Hexagonal PtAgGa6 from first principles

PtAgGa6 was built from PtAgZn6 (P-6m2) by replacing Zn by Ga.

Method
Our DFT code relaxed the cell in PBEsol, with our DFT code's soft PAW datasets, plane waves to 420 eV, Gaussian smearing of 0.1 eV. A copy was also relaxed with the hybrid HSE06 (our DFT code), the hybrid HSE12s+SOC (our DFT code) and the machine-learned potential PET-OMAD-S.

Computing times, on virtual CPUs of a shared AMD EPYC server
Method | k-points | One run
PBEsol (our DFT code) | 8×8×9 | 48 s on 1 CPU
r2SCAN (VASP) | 8×8×9 | not given
HSE06 (our DFT code) | 7×7×7 | 54 s on 8 CPUs
HSE12s+SOC (our DFT code) | 7×7×7 | 3.4 min on 16 CPUs
PET-OMAD-S | n/a | under 1 s on 1 CPU
One run is the wall time to compute the 8-atom cell from scratch, at fixed geometry with those k-points, plus any analysis of its bands, orbitals and charges, which differs between methods.

A machine-learned potential finds that this structure, once disturbed, distorts and gains at least 114 meV per atom. HSE06 tends to make a metal's bands too wide and its moments too large, so a GGA is often nearer to measurement. HSE12s+SOC tends to make a metal's bands too wide and its moments too large, so a GGA is often nearer to measurement. HSE12s is a refit of the screened hybrid HSE06, with more exact exchange of half the range. The density of states is a broadened average over interpolated bands, and can be 20% or more from the value at the Fermi level itself.

Structure
The crystal is hexagonal, P-6m2 (No. 187), with a = 6.055 Å, c = 4.282 Å. Its sites are Ga 3j (0.1675, 0.3349, 0), 3k (0.5080, 0.0160, 1/2); Ag 1b (0, 0, 1/2); Pt 1e (2/3, 1/3, 0).

Properties
Formation energy (eV/atom): PBEsol gives −0.039, HSE06 gives −0.034, PET-OMAD-S gives −0.063
Volume per atom (Å³): PBEsol gives 16.99, HSE06 gives 17.62, HSE12s+SOC gives 17.59, PET-OMAD-S gives 16.56
Density of states at E_F (states/eV per atom): PBEsol gives 0.36, HSE06 gives 0.31, HSE12s+SOC gives 0.32
Highest phonon at Γ (cm⁻¹): PBEsol gives 188, PET-OMAD-S gives 183

It has no band gap in PBEsol. It has none in HSE06 or HSE12s+SOC either.

Stability
At 0 K, PBEsol finds it unstable, with imaginary vibration at the zone centre (down to 60i cm⁻¹).